Relaxed structures from a DFT study of interstitial Ti in ZrO2 (Pca21)

They can include metastable forms and reference structures, such as a clean host or a free molecule. Learned potentials proposed many of the starting structures, and made any amorphous part.

A periodic cell (O64TiZr32, charge +4), relaxed in r2SCAN:
97
Lattice="10.5722 0 0 5.2861 -10.1442 0 5.2861 0 -10.1948" pbc="T T T"
Zr 18.655 -6.353 -10.15
Zr 13.42 -6.28 -10.152
Zr 10.736 -3.851 -10.164
Zr 8.137 -1.19 -10.193
Zr 13.43 -1.192 -10.139
O 20.214 -10.06 -8.902
O 14.709 -9.963 -8.872
O 17.331 -5.294 -8.871
O 12.031 -5.227 -8.885
O 9.362 -4.978 -8.902
O 14.655 -4.839 -8.918
O 6.858 -0.156 -8.905
O 11.988 -0.206 -8.868
O 16.434 -7.778 -8.58
O 6.101 -2.925 -8.539
O 8.704 -2.324 -8.529
O 11.222 -7.883 -8.421
O 13.871 -7.214 -8.366
O 11.288 -2.879 -8.392
O 14.02 -2.201 -8.386
O 8.582 -7.567 -8.283
Zr 7.781 -3.915 -7.666
Zr 13.058 -3.82 -7.651
Zr 13.062 -8.941 -7.574
Zr 15.638 -6.138 -7.646
Zr 10.525 -6.034 -7.628
Zr 5.246 -1.461 -7.553
Zr 10.257 -1.279 -7.566
Ti 9.797 -8.803 -7.5
Zr 17.585 -8.906 -7.426
O 11.174 -9.828 -6.554
O 8.638 -9.964 -6.528
O 9.144 -4.956 -6.356
O 8.654 -0.126 -6.376
O 6.483 -5.157 -6.322
O 11.806 -5.183 -6.314
O 14.413 -4.843 -6.327
O 16.529 -10.138 -6.228
O 6.946 -2.595 -6.16
O 9.854 -7.419 -6.072
O 15.075 -7.341 -5.997
O 12.371 -2.725 -5.956
O 9.682 -2.386 -5.866
O 12.471 -7.861 -5.774
O 4.463 -2.196 -5.829
O 7.038 -7.81 -5.687
Zr 13.429 -6.259 -5.077
Zr 8.102 -6.22 -5.063
Zr 5.428 -3.863 -5.065
Zr 10.768 -3.866 -5.029
Zr 13.295 -1.21 -5.033
Zr 8.038 -1.392 -4.909
Zr 10.759 -8.701 -4.705
Zr 15.862 -8.72 -4.717
O 9.424 -10.043 -3.854
O 6.764 -0.074 -3.867
O 6.787 -5.232 -3.771
O 12.091 -5.242 -3.776
O 9.407 -4.942 -3.789
O 14.734 -4.933 -3.761
O 12.066 -0.081 -3.783
O 14.685 -10.11 -3.749
O 9.025 -7.482 -3.576
O 14.277 -7.502 -3.494
O 6.274 -2.724 -3.501
O 11.463 -2.811 -3.38
O 3.499 -2.286 -3.372
O 8.833 -2.345 -3.264
O 6.231 -7.846 -3.112
O 11.597 -7.802 -3.136
Zr 5.198 -1.226 -2.584
Zr 7.922 -8.966 -2.546
Zr 13.192 -9.02 -2.486
Zr 10.481 -6.205 -2.476
Zr 7.834 -3.911 -2.463
Zr 13.156 -3.897 -2.511
Zr 10.518 -1.255 -2.497
Zr 5.182 -6.216 -2.429
O 9.246 -10.003 -1.284
O 9.208 -4.927 -1.253
O 1.35 -0.222 -1.295
O 6.602 -0.244 -1.302
O 14.547 -9.99 -1.211
O 11.869 -5.305 -1.222
O 6.545 -5.233 -1.209
O 3.878 -4.958 -1.216
O 4.591 -2.268 -0.871
O 9.835 -7.343 -0.846
O 1.935 -2.855 -0.819
O 9.874 -2.242 -0.754
O 7.299 -7.966 -0.722
O 12.564 -8.028 -0.705
O 4.579 -7.329 -0.731
O 7.238 -2.859 -0.723
Zr 5.59 -9.018 -0.126
Zr 10.75 -9.029 -0.071
Zr 10.791 -3.909 -0.043

A periodic cell (O64TiZr32, charge +2, atomic moments summing to 1.8 μB), relaxed in r2SCAN:
97
Lattice="10.5722 0 0 5.2861 -10.1442 0 5.2861 0 -10.1948" pbc="T T T"
Zr 16.312 -8.974 -10.182
Zr 10.681 -8.932 -10.177
Zr 8.113 -1.324 -10.163
Ti 13.739 -8.692 -9.934
O 12.301 -10.045 -9.031
O 14.874 -10.026 -8.935
O 20.064 -10.011 -8.873
O 11.99 -5.225 -8.921
O 17.281 -5.218 -8.923
O 9.354 -4.864 -8.927
O 14.64 -4.858 -8.938
O 12.179 -0.145 -8.897
O 13.888 -7.293 -8.492
O 6.085 -2.767 -8.479
O 16.647 -7.914 -8.385
O 8.659 -7.269 -8.427
O 11.314 -2.857 -8.409
O 8.676 -2.216 -8.382
O 13.957 -2.221 -8.362
O 11.269 -7.92 -8.323
Zr 15.702 -6.256 -7.693
Zr 10.395 -6.246 -7.654
Zr 18.411 -8.925 -7.591
Zr 7.775 -3.898 -7.65
Zr 13.04 -3.874 -7.629
Zr 5.108 -1.246 -7.576
Zr 10.461 -1.208 -7.624
Zr 13.021 -8.878 -7.377
O 6.477 -5.281 -6.388
O 11.783 -5.269 -6.368
O 9.123 -4.892 -6.369
O 14.443 -4.896 -6.388
O 6.463 -0.154 -6.378
O 11.776 -0.179 -6.369
O 9.117 -9.99 -6.318
O 14.412 -10.018 -6.349
O 15.023 -7.354 -5.983
O 9.799 -7.295 -5.861
O 7.171 -2.876 -5.866
O 7.179 -7.953 -5.808
O 12.476 -2.894 -5.836
O 4.54 -2.224 -5.831
O 9.836 -2.227 -5.834
O 12.408 -7.918 -5.67
Zr 15.982 -8.966 -5.139
Zr 8.074 -6.254 -5.103
Zr 13.377 -6.21 -5.087
Zr 5.439 -3.915 -5.108
Zr 10.703 -3.907 -5.094
Zr 8.075 -1.226 -5.086
Zr 13.34 -1.222 -5.09
Zr 10.653 -8.958 -5.049
O 11.953 -0.207 -3.851
O 9.3 -9.973 -3.789
O 14.625 -9.956 -3.824
O 11.967 -5.287 -3.818
O 6.69 -5.248 -3.834
O 9.333 -4.905 -3.827
O 14.627 -4.893 -3.836
O 6.679 -0.198 -3.842
O 5.98 -7.942 -3.346
O 8.641 -7.279 -3.304
O 13.947 -7.264 -3.313
O 5.996 -2.856 -3.304
O 11.274 -2.88 -3.294
O 3.35 -2.203 -3.279
O 8.642 -2.178 -3.285
O 11.241 -8.002 -3.207
Zr 7.707 -8.974 -2.668
Zr 13.077 -8.974 -2.606
Zr 7.753 -3.854 -2.596
Zr 13.035 -3.905 -2.589
Zr 5.123 -1.186 -2.559
Zr 5.122 -6.264 -2.549
Zr 10.402 -6.283 -2.549
Zr 10.424 -1.166 -2.548
O 14.437 -9.927 -1.256
O 11.785 -5.282 -1.273
O 6.506 -5.2 -1.301
O 3.866 -4.858 -1.291
O 9.194 -4.813 -1.319
O 6.57 -0.243 -1.289
O 1.2 -0.122 -1.286
O 9.093 -9.904 -1.236
O 12.579 -7.902 -0.808
O 7.141 -7.793 -0.845
O 1.931 -2.907 -0.791
O 4.596 -2.174 -0.752
O 9.78 -7.294 -0.67
O 4.593 -7.217 -0.73
O 7.256 -2.903 -0.72
O 9.901 -2.171 -0.739
Zr 8.079 -5.996 -0.064
Zr 13.395 -6.209 -0.019
Zr 5.444 -3.863 -0.014
Zr 10.764 -3.873 -0.036
Zr 8.153 -1.217 -0.006

A periodic cell (O64TiZr32), relaxed in r2SCAN:
97
Lattice="10.5722 0 0 5.2861 -10.1442 0 5.2861 0 -10.1948" pbc="T T T"
Zr 16.113 -9.003 -10.187
Zr 10.677 -8.886 -10.154
Zr 10.72 -3.873 -10.164
Zr 13.411 -1.188 -10.183
Ti 13.4 -8.817 -10.063
Zr 8.138 -1.31 -10.12
O 14.7 -9.998 -8.866
O 19.957 -9.966 -8.875
O 11.984 -5.235 -8.894
O 17.261 -5.239 -8.902
O 9.341 -4.892 -8.908
O 14.635 -4.862 -8.905
O 12.052 -0.195 -8.886
O 6.836 -0.082 -8.892
O 13.911 -7.339 -8.536
O 11.319 -7.897 -8.39
O 16.605 -7.932 -8.402
O 8.659 -7.282 -8.412
O 11.317 -2.868 -8.356
O 6.07 -2.813 -8.418
O 8.71 -2.264 -8.344
O 13.965 -2.197 -8.347
Zr 15.675 -6.276 -7.677
Zr 18.369 -8.95 -7.634
Zr 10.416 -6.252 -7.643
Zr 7.764 -3.916 -7.625
Zr 13.063 -3.87 -7.621
Zr 5.151 -1.173 -7.63
Zr 10.442 -1.201 -7.608
Zr 13.089 -8.97 -7.451
O 6.47 -5.273 -6.369
O 11.789 -5.255 -6.351
O 9.137 -4.891 -6.357
O 14.436 -4.905 -6.358
O 9.148 -9.964 -6.34
O 14.452 -10.036 -6.297
O 6.494 -0.178 -6.321
O 11.809 -0.196 -6.347
O 15.057 -7.362 -5.966
O 7.2 -7.94 -5.862
O 9.837 -7.28 -5.866
O 12.447 -7.907 -5.753
O 7.23 -2.895 -5.815
O 12.525 -2.889 -5.804
O 4.592 -2.206 -5.845
O 9.875 -2.22 -5.795
Zr 16.023 -8.974 -5.118
Zr 10.707 -8.943 -5.064
Zr 8.081 -6.253 -5.112
Zr 13.391 -6.239 -5.072
Zr 5.448 -3.898 -5.081
Zr 10.741 -3.896 -5.075
Zr 13.395 -1.199 -5.085
Zr 8.103 -1.23 -5.029
O 9.364 -9.973 -3.802
O 14.676 -9.958 -3.785
O 12.009 -5.265 -3.8
O 6.743 -5.236 -3.811
O 9.365 -4.882 -3.812
O 14.683 -4.915 -3.803
O 6.73 -0.17 -3.803
O 12.003 -0.208 -3.796
O 6.006 -7.909 -3.425
O 8.686 -7.269 -3.376
O 11.285 -7.957 -3.256
O 13.959 -7.277 -3.304
O 11.293 -2.867 -3.267
O 6.045 -2.83 -3.305
O 3.396 -2.229 -3.299
O 8.69 -2.166 -3.226
Zr 13.08 -8.956 -2.552
Zr 7.759 -8.91 -2.61
Zr 7.77 -3.853 -2.554
Zr 13.062 -3.896 -2.558
Zr 5.165 -6.294 -2.504
Zr 10.389 -6.279 -2.541
Zr 5.139 -1.172 -2.534
Zr 10.472 -1.147 -2.504
O 14.456 -9.944 -1.253
O 11.758 -5.281 -1.252
O 6.462 -5.122 -1.287
O 3.833 -4.871 -1.259
O 9.179 -4.838 -1.285
O 6.566 -0.229 -1.267
O 9.183 -9.99 -1.229
O 1.314 -0.027 -1.199
O 6.949 -7.616 -1.024
O 12.467 -7.915 -0.781
O 9.667 -7.376 -0.801
O 4.466 -7.236 -0.755
O 12.476 -2.895 -0.786
O 4.605 -2.224 -0.752
O 7.267 -2.876 -0.691
O 9.92 -2.141 -0.69
Zr 13.344 -6.235 -0.014
Zr 8.054 -6.105 -0.037
Zr 10.742 -3.875 -0.006

A periodic cell (O64TiZr32, charge +1, atomic moments summing to 0.9 μB), relaxed in r2SCAN:
97
Lattice="10.5722 0 0 5.2861 -10.1442 0 5.2861 0 -10.1948" pbc="T T T"
Zr 16.231 -8.98 -10.19
Zr 10.673 -8.926 -10.183
Zr 8.137 -1.275 -10.155
Ti 13.613 -8.708 -9.977
O 12.199 -10.134 -8.978
O 14.798 -10.016 -8.917
O 20.004 -9.985 -8.888
O 11.985 -5.238 -8.91
O 17.275 -5.227 -8.919
O 9.351 -4.874 -8.925
O 14.644 -4.856 -8.921
O 12.12 -0.167 -8.901
O 13.889 -7.31 -8.469
O 11.268 -7.919 -8.36
O 16.624 -7.924 -8.39
O 8.648 -7.266 -8.414
O 11.317 -2.86 -8.398
O 6.069 -2.797 -8.44
O 8.69 -2.23 -8.369
O 13.958 -2.205 -8.359
Zr 15.693 -6.26 -7.683
Zr 10.407 -6.246 -7.656
Zr 18.39 -8.938 -7.614
Zr 7.775 -3.898 -7.649
Zr 13.052 -3.878 -7.641
Zr 5.128 -1.207 -7.617
Zr 10.451 -1.205 -7.627
Zr 13.029 -8.924 -7.413
O 6.479 -5.278 -6.382
O 11.788 -5.263 -6.362
O 9.132 -4.888 -6.37
O 14.44 -4.893 -6.376
O 6.468 -0.171 -6.353
O 11.787 -0.185 -6.373
O 9.131 -9.976 -6.34
O 14.425 -10.02 -6.336
O 9.819 -7.282 -5.859
O 15.06 -7.335 -5.949
O 7.197 -7.956 -5.822
O 7.202 -2.887 -5.844
O 12.495 -2.893 -5.834
O 4.566 -2.212 -5.849
O 9.856 -2.219 -5.82
O 12.428 -7.913 -5.706
Zr 15.992 -8.971 -5.143
Zr 10.678 -8.947 -5.059
Zr 8.081 -6.252 -5.112
Zr 13.383 -6.221 -5.085
Zr 5.445 -3.903 -5.104
Zr 10.718 -3.904 -5.092
Zr 8.085 -1.227 -5.066
Zr 13.366 -1.217 -5.108
O 11.969 -0.212 -3.852
O 9.319 -9.973 -3.807
O 14.643 -9.957 -3.813
O 11.988 -5.273 -3.81
O 6.711 -5.247 -3.827
O 9.347 -4.902 -3.826
O 14.651 -4.899 -3.825
O 6.696 -0.185 -3.829
O 5.985 -7.934 -3.383
O 8.656 -7.279 -3.327
O 13.95 -7.264 -3.303
O 11.28 -2.876 -3.289
O 6.014 -2.846 -3.308
O 3.367 -2.212 -3.302
O 8.655 -2.178 -3.266
O 11.257 -7.981 -3.229
Zr 7.713 -8.962 -2.688
Zr 13.076 -8.965 -2.592
Zr 7.763 -3.864 -2.575
Zr 13.046 -3.892 -2.569
Zr 5.129 -1.18 -2.555
Zr 5.141 -6.266 -2.539
Zr 10.4 -6.272 -2.545
Zr 10.438 -1.166 -2.538
O 9.129 -9.902 -1.255
O 14.441 -9.93 -1.26
O 11.781 -5.279 -1.265
O 6.492 -5.18 -1.296
O 3.858 -4.864 -1.283
O 9.197 -4.825 -1.307
O 6.566 -0.236 -1.286
O 1.231 -0.095 -1.279
O 7.068 -7.755 -0.943
O 12.546 -7.91 -0.795
O 1.92 -2.886 -0.789
O 4.609 -2.187 -0.761
O 9.761 -7.319 -0.699
O 4.556 -7.225 -0.734
O 7.259 -2.893 -0.717
O 9.903 -2.155 -0.722
Zr 13.38 -6.217 -0.016
Zr 8.089 -6.074 -0.04
Zr 5.446 -3.871 -0.003
Zr 10.759 -3.867 -0.027
Zr 8.134 -1.207 -0.004

A periodic cell (O64TiZr32, charge +1, atomic moments summing to 2.6 μB), relaxed in r2SCAN:
97
Lattice="10.5722 0 0 5.2861 -10.1442 0 5.2861 0 -10.1948" pbc="T T T"
Zr 16.287 -8.996 -10.182
Zr 10.695 -8.927 -10.189
Zr 8.1 -1.313 -10.171
Ti 13.758 -8.649 -9.96
O 12.27 -10.068 -9.03
O 14.841 -9.998 -8.893
O 20.051 -9.995 -8.885
O 11.969 -5.217 -8.903
O 17.275 -5.218 -8.921
O 9.343 -4.864 -8.922
O 14.639 -4.835 -8.922
O 12.159 -0.162 -8.893
O 6.083 -2.767 -8.48
O 11.278 -7.902 -8.357
O 16.653 -7.911 -8.395
O 8.662 -7.266 -8.421
O 13.918 -7.254 -8.426
O 11.314 -2.847 -8.401
O 8.676 -2.215 -8.383
O 13.957 -2.204 -8.357
Zr 15.696 -6.255 -7.687
Zr 10.399 -6.243 -7.653
Zr 18.403 -8.926 -7.606
Zr 7.769 -3.896 -7.647
Zr 13.046 -3.868 -7.631
Zr 5.119 -1.227 -7.595
Zr 10.453 -1.2 -7.622
Zr 13.037 -8.889 -7.42
O 6.48 -5.268 -6.377
O 11.785 -5.263 -6.362
O 9.124 -4.887 -6.365
O 14.44 -4.888 -6.374
O 6.468 -0.157 -6.38
O 11.786 -0.181 -6.367
O 9.127 -9.978 -6.332
O 14.417 -10.012 -6.335
O 15.054 -7.337 -5.952
O 9.813 -7.285 -5.862
O 7.18 -2.871 -5.863
O 7.188 -7.947 -5.831
O 12.484 -2.889 -5.83
O 4.554 -2.218 -5.843
O 9.842 -2.223 -5.827
O 12.424 -7.918 -5.696
Zr 10.668 -8.954 -5.058
Zr 15.994 -8.966 -5.137
Zr 8.075 -6.256 -5.101
Zr 13.383 -6.22 -5.088
Zr 5.441 -3.907 -5.098
Zr 10.71 -3.908 -5.091
Zr 8.076 -1.219 -5.08
Zr 13.355 -1.21 -5.096
O 9.322 -9.981 -3.806
O 14.631 -9.96 -3.819
O 6.704 -5.25 -3.822
O 11.978 -5.284 -3.817
O 9.34 -4.906 -3.821
O 14.641 -4.902 -3.825
O 6.689 -0.193 -3.841
O 11.961 -0.216 -3.844
O 5.974 -7.94 -3.377
O 8.652 -7.295 -3.325
O 13.945 -7.267 -3.308
O 6.003 -2.855 -3.302
O 11.273 -2.888 -3.291
O 3.358 -2.219 -3.298
O 8.639 -2.185 -3.281
O 11.253 -7.996 -3.22
Zr 7.706 -8.973 -2.632
Zr 13.077 -8.973 -2.6
Zr 7.756 -3.865 -2.57
Zr 13.039 -3.91 -2.585
Zr 5.116 -1.182 -2.554
Zr 10.422 -1.174 -2.554
Zr 5.136 -6.273 -2.542
Zr 10.386 -6.291 -2.54
O 9.112 -9.953 -1.25
O 14.444 -9.931 -1.259
O 11.779 -5.284 -1.271
O 6.475 -5.179 -1.292
O 3.847 -4.866 -1.282
O 9.178 -4.845 -1.304
O 6.58 -0.252 -1.294
O 1.192 -0.14 -1.288
O 7.09 -7.767 -0.938
O 12.57 -7.911 -0.805
O 12.492 -2.902 -0.797
O 4.588 -2.187 -0.752
O 9.797 -7.308 -0.694
O 4.571 -7.225 -0.734
O 7.253 -2.896 -0.714
O 9.891 -2.18 -0.742
Zr 13.382 -6.219 -0.018
Zr 8.044 -6.065 -0.026
Zr 5.438 -3.865 -0.003
Zr 10.744 -3.887 -0.036
Zr 8.149 -1.213 -0.009

A periodic cell (O64TiZr32, charge +3, atomic moments summing to 0.9 μB), relaxed in r2SCAN:
97
Lattice="10.5722 0 0 5.2861 -10.1442 0 5.2861 0 -10.1948" pbc="T T T"
Zr 13.403 -6.279 -10.173
Zr 18.679 -6.32 -10.165
Zr 8.119 -1.175 -10.18
Zr 13.42 -1.201 -10.159
O 20.117 -9.983 -8.887
O 14.686 -9.942 -8.875
O 17.316 -5.281 -8.895
O 12.009 -5.217 -8.927
O 9.339 -4.857 -8.939
O 14.648 -4.862 -8.925
O 11.968 -0.236 -8.893
O 6.824 -0.12 -8.912
O 16.464 -7.853 -8.509
O 11.285 -7.83 -8.464
O 6.043 -2.917 -8.476
O 13.878 -7.218 -8.367
O 11.28 -2.888 -8.382
O 8.654 -2.229 -8.435
O 13.977 -2.195 -8.369
O 8.678 -7.349 -8.315
Zr 15.669 -6.19 -7.659
Zr 10.462 -6.017 -7.7
Zr 7.763 -3.884 -7.676
Zr 13.057 -3.858 -7.653
Zr 13.079 -8.926 -7.583
Zr 10.329 -1.234 -7.611
Zr 17.9 -8.939 -7.545
Ti 9.905 -8.763 -7.453
Zr 5.169 -1.428 -7.503
O 8.78 -10.083 -6.457
O 11.286 -9.882 -6.526
O 11.794 -5.225 -6.355
O 9.142 -4.924 -6.369
O 14.432 -4.858 -6.351
O 14.15 -10.088 -6.296
O 6.506 -5.186 -6.346
O 11.458 -0.077 -6.282
O 7.008 -2.627 -6.067
O 9.874 -7.407 -6.039
O 15.097 -7.304 -5.946
O 12.425 -2.823 -5.895
O 17.656 -7.865 -5.793
O 9.762 -2.308 -5.837
O 4.487 -2.244 -5.78
O 12.483 -7.891 -5.732
Zr 8.095 -6.254 -5.112
Zr 13.415 -6.254 -5.093
Zr 5.442 -3.908 -5.069
Zr 10.758 -3.893 -5.062
Zr 13.294 -1.218 -5.054
Zr 8.102 -1.31 -4.959
Zr 15.892 -8.854 -4.916
Zr 10.752 -8.734 -4.678
O 6.762 -0.104 -3.853
O 9.406 -10.052 -3.83
O 6.771 -5.28 -3.809
O 12.045 -5.279 -3.794
O 9.364 -4.931 -3.81
O 14.7 -4.925 -3.785
O 12.039 -0.158 -3.785
O 14.7 -10.065 -3.729
O 8.968 -7.477 -3.559
O 14.147 -7.424 -3.42
O 6.141 -2.834 -3.379
O 11.364 -2.892 -3.315
O 3.419 -2.252 -3.287
O 8.74 -2.283 -3.261
O 6.157 -7.908 -3.234
O 11.504 -7.867 -3.057
Zr 7.863 -8.989 -2.579
Zr 5.173 -1.236 -2.555
Zr 13.194 -9 -2.471
Zr 5.167 -6.262 -2.498
Zr 10.447 -6.191 -2.487
Zr 7.806 -3.924 -2.509
Zr 13.12 -3.908 -2.517
Zr 10.497 -1.258 -2.501
O 9.214 -9.972 -1.277
O 6.542 -5.249 -1.257
O 3.893 -4.941 -1.252
O 9.19 -4.912 -1.264
O 1.321 -0.224 -1.291
O 6.582 -0.235 -1.29
O 14.533 -9.996 -1.208
O 11.848 -5.296 -1.241
O 7.27 -7.947 -0.793
O 4.585 -7.322 -0.76
O 9.845 -7.299 -0.793
O 1.95 -2.875 -0.763
O 4.598 -2.211 -0.782
O 12.578 -8.028 -0.654
O 7.248 -2.872 -0.726
O 9.879 -2.232 -0.732
Zr 5.568 -9.01 -0.115
Zr 10.741 -9.003 -0.055
Zr 5.47 -3.853 -0.019
Zr 10.779 -3.909 -0.026

A periodic cell (O64TiZr32, charge +1, atomic moments summing to 0.9 μB), relaxed in r2SCAN:
97
Lattice="10.5722 0 0 5.2861 -10.1442 0 5.2861 0 -10.1948" pbc="T T T"
Zr 16.01 -8.962 -10.18
Zr 10.711 -8.946 -10.176
Zr 18.669 -6.28 -10.188
Zr 13.347 -1.208 -10.176
Zr 8.103 -1.22 -9.969
O 14.681 -9.983 -8.89
O 19.938 -9.961 -8.92
O 12.025 -5.258 -8.919
O 17.293 -5.247 -8.923
O 9.37 -4.888 -8.912
O 14.684 -4.87 -8.93
O 12.022 -0.176 -8.898
O 6.729 -0.115 -8.88
O 6.12 -2.785 -8.531
O 11.298 -7.924 -8.371
O 16.582 -7.938 -8.408
O 8.653 -7.256 -8.379
O 13.947 -7.26 -8.39
O 11.341 -2.861 -8.43
O 13.968 -2.202 -8.399
O 8.73 -2.241 -8.281
Zr 18.351 -8.934 -7.661
Zr 15.713 -6.249 -7.656
Zr 13.08 -3.899 -7.668
Zr 5.161 -1.173 -7.693
Zr 13.068 -8.917 -7.605
Zr 10.433 -6.248 -7.639
Zr 7.776 -3.93 -7.632
Zr 10.475 -1.204 -7.616
O 14.447 -9.971 -6.371
O 9.177 -9.938 -6.388
O 11.802 -5.251 -6.374
O 6.493 -5.244 -6.373
O 9.161 -4.88 -6.357
O 14.434 -4.906 -6.374
O 6.502 -0.191 -6.357
O 11.827 -0.174 -6.361
O 4.589 -2.23 -5.968
O 7.206 -7.932 -5.859
O 15.128 -7.31 -5.867
O 7.201 -2.876 -5.867
O 12.488 -2.867 -5.906
O 12.485 -7.976 -5.805
O 9.873 -7.281 -5.839
O 9.89 -2.179 -5.797
Zr 13.437 -1.203 -5.24
Zr 10.707 -8.987 -5.074
Zr 16.022 -8.97 -5.108
Zr 8.107 -6.261 -5.12
Zr 13.39 -6.287 -5.122
Zr 5.435 -3.88 -5.087
Zr 10.758 -3.874 -5.096
Zr 8.081 -1.187 -5.132
O 9.32 -10.1 -3.794
O 14.599 -9.921 -3.832
O 6.737 -5.285 -3.829
O 11.969 -5.311 -3.85
O 14.679 -4.993 -3.844
O 9.385 -4.873 -3.811
O 6.717 -0.212 -3.811
O 12.011 -0.228 -3.805
O 3.553 -2.451 -3.542
O 5.979 -7.957 -3.314
O 11.249 -8.001 -3.264
O 8.675 -7.271 -3.349
O 13.899 -7.266 -3.27
O 6.063 -2.918 -3.309
O 11.43 -2.798 -3.284
O 8.642 -2.242 -3.347
Zr 13.031 -8.946 -2.551
Zr 10.404 -6.281 -2.569
Zr 13.086 -4.061 -2.589
Zr 7.787 -3.931 -2.568
Zr 10.241 -1.166 -2.556
Zr 7.733 -8.865 -2.5
Zr 5.144 -6.283 -2.543
Zr 5.218 -1.246 -2.531
Ti 2.352 -1.398 -2.377
O 8.99 -10.124 -1.291
O 14.351 -9.98 -1.259
O 6.521 -5.269 -1.278
O 11.797 -5.286 -1.273
O 3.882 -4.919 -1.262
O 9.165 -4.922 -1.272
O 1.105 -0.158 -1.262
O 6.455 -0.173 -1.245
O 1.975 -2.815 -0.862
O 9.802 -7.346 -0.789
O 7.208 -2.869 -0.787
O 4.578 -2.251 -0.755
O 9.82 -2.233 -0.767
O 7.17 -7.908 -0.724
O 12.478 -7.949 -0.719
O 4.55 -7.293 -0.746
Zr 8.099 -6.249 0.001
Zr 5.46 -3.904 -0.013
Zr 10.755 -3.886 -0.041
